Relaxed structures: BaAuZn2Ga

One point defect at a time was put into BaAuZn2Ga: Au vacancy; Ga interstitial. The perfect cell has 25 atoms. Its lattice was held, and the atoms relaxed.

BaAuZn2Ga (I4mm), relaxed in r2SCAN+D4:
{"group": "I4mm", "cell": {"a": 4.558, "c": 10.548}, "sites": [["Au", "2a", 0, 0, 0.3767], ["Ba", "2a", 0, 0, 0.0005], ["Ga", "2a", 0, 0, 0.63], ["Zn", "4b", 0, 0.5, 0.2444]]}

A neutral Au vacancy in BaAuZn2Ga (I4mm), 25-atom cell, relaxed in r2SCAN:
{"group": "I4", "cell": {"a": 10.243, "c": 10.583}, "sites": [["Au", "8c", 0.0949, 0.6993, 0.9188], ["Ba", "2a", 0, 0, 0.7889], ["Ba", "8c", 0.0891, 0.7106, 0.3059], ["Ga", "2a", 0, 0, 0.1426], ["Ga", "8c", 0.0956, 0.7001, 0.6712], ["Zn", "4b", 0, 0.5, 0.0565], ["Zn", "8c", 0.107, 0.2055, 0.0491], ["Zn", "8c", 0.1138, 0.2196, 0.568]]}

A neutral Au vacancy in BaAuZn2Ga (I4mm), 25-atom cell, relaxed in PBEsol:
{"group": "I4", "cell": {"a": 10.172, "c": 10.388}, "sites": [["Au", "8c", 0.1087, 0.6961, 0.9277], ["Ba", "2a", 0, 0, 0.8072], ["Ba", "8c", 0.0975, 0.7029, 0.2967], ["Ga", "2a", 0, 0, 0.1531], ["Ga", "8c", 0.0982, 0.7008, 0.6745], ["Zn", "4b", 0, 0.5, 0.0549], ["Zn", "8c", 0.0936, 0.1849, 0.5564], ["Zn", "8c", 0.1001, 0.2083, 0.0512]]}

A neutral Au vacancy in BaAuZn2Ga (I4mm), 25-atom cell, relaxed in r2SCAN+D4:
{"group": "I4", "cell": {"a": 10.193, "c": 10.548}, "sites": [["Au", "8c", 0.0957, 0.6991, 0.919], ["Ba", "2a", 0, 0, 0.7904], ["Ba", "8c", 0.0897, 0.7107, 0.3053], ["Ga", "2a", 0, 0, 0.1442], ["Ga", "8c", 0.0956, 0.7001, 0.6713], ["Zn", "4b", 0, 0.5, 0.0565], ["Zn", "8c", 0.1066, 0.2057, 0.0495], ["Zn", "8c", 0.1123, 0.2169, 0.5671]]}

A neutral Ga interstitial in BaAuZn2Ga (I4mm), 25-atom cell, relaxed in r2SCAN:
26
Lattice="2.2904 -6.8711 -5.2913 -6.8711 -2.2904 -5.2913 -2.2904 6.8711 -5.2913" pbc="T T T"
Zn -4.692 -2.281 -13.18
Zn -6.785 -0.018 -13.162
Au -6.876 -2.229 -11.765
Ba -4.581 -4.581 -10.488
Ba -4.533 0.003 -10.48
Ba -0.048 -0.003 -10.48
Ga -2.254 -6.913 -9.182
Ga -2.374 -2.273 -9.091
Ga -2.207 2.273 -9.091
Ga -6.871 2.29 -9.006
Zn -2.256 -4.646 -7.975
Zn -4.667 -2.273 -7.871
Zn -6.76 -0.009 -7.889
Zn -0.071 -2.207 -7.783
Zn -2.29 0 -7.841
Zn -4.51 2.207 -7.783
Au -4.581 -4.581 -6.611
Au 0.057 -4.582 -6.562
Au -4.638 4.582 -6.562
Au -4.576 -0.062 -6.473
Ba -2.351 -2.802 -5.154
Zn -2.29 0 -5.234
Ba -2.23 2.802 -5.154
Ga -0.037 0.042 -3.891
Zn -0.034 -2.225 -2.684
Ga -2.29 0 -2.581

A neutral Ga interstitial in BaAuZn2Ga (I4mm), 25-atom cell, relaxed in PBEsol:
26
Lattice="2.2745 -6.8236 -5.194 -6.8236 -2.2745 -5.194 -2.2745 6.8236 -5.194" pbc="T T T"
Zn -4.627 -2.265 -12.932
Zn -6.761 0.019 -12.912
Au -6.821 -2.201 -11.57
Ba -4.549 -4.549 -10.316
Ba -4.513 0 -10.279
Ba -0.036 0 -10.279
Ga -2.262 -6.858 -9.018
Ga -2.356 -2.252 -8.962
Ga -2.193 2.252 -8.962
Ga -6.824 2.275 -8.877
Zn -2.266 -4.602 -7.811
Zn -4.611 -2.293 -7.718
Zn -6.746 -0.009 -7.738
Zn -2.275 0 -7.721
Zn -0.074 -2.196 -7.633
Zn -4.475 2.196 -7.633
Au 0.043 -4.553 -6.435
Au -4.549 -4.549 -6.416
Au -4.552 -0.073 -6.376
Au -4.592 4.553 -6.435
Zn -2.275 0 -5.15
Ba -2.316 -2.768 -5.043
Ba -2.233 2.768 -5.043
Ga -0.013 0.034 -3.824
Zn -0.008 -2.222 -2.617
Ga -2.275 0 -2.519

A neutral Ga interstitial in BaAuZn2Ga (I4mm), 25-atom cell, relaxed in r2SCAN+D4:
26
Lattice="2.2792 -6.8376 -5.2742 -6.8376 -2.2792 -5.2742 -2.2792 6.8376 -5.2742" pbc="T T T"
Zn -4.662 -2.269 -13.141
Zn -6.752 -0.012 -13.122
Au -6.838 -2.217 -11.728
Ba -4.558 -4.558 -10.458
Ba -4.512 0.003 -10.444
Ba -0.047 -0.003 -10.444
Ga -2.245 -6.878 -9.153
Ga -2.364 -2.262 -9.062
Ga -2.195 2.262 -9.062
Ga -6.838 2.279 -8.984
Zn -2.248 -4.622 -7.949
Zn -6.734 -0.01 -7.867
Zn -4.645 -2.267 -7.848
Zn -0.07 -2.2 -7.762
Zn -2.279 0 -7.818
Zn -4.489 2.2 -7.762
Au -4.558 -4.558 -6.574
Au 0.057 -4.561 -6.532
Au -4.558 -0.062 -6.454
Au -4.615 4.561 -6.532
Zn -2.279 0 -5.216
Ba -2.335 -2.785 -5.138
Ba -2.224 2.785 -5.138
Ga -0.034 0.04 -3.879
Zn -0.031 -2.216 -2.675
Ga -2.279 0 -2.572
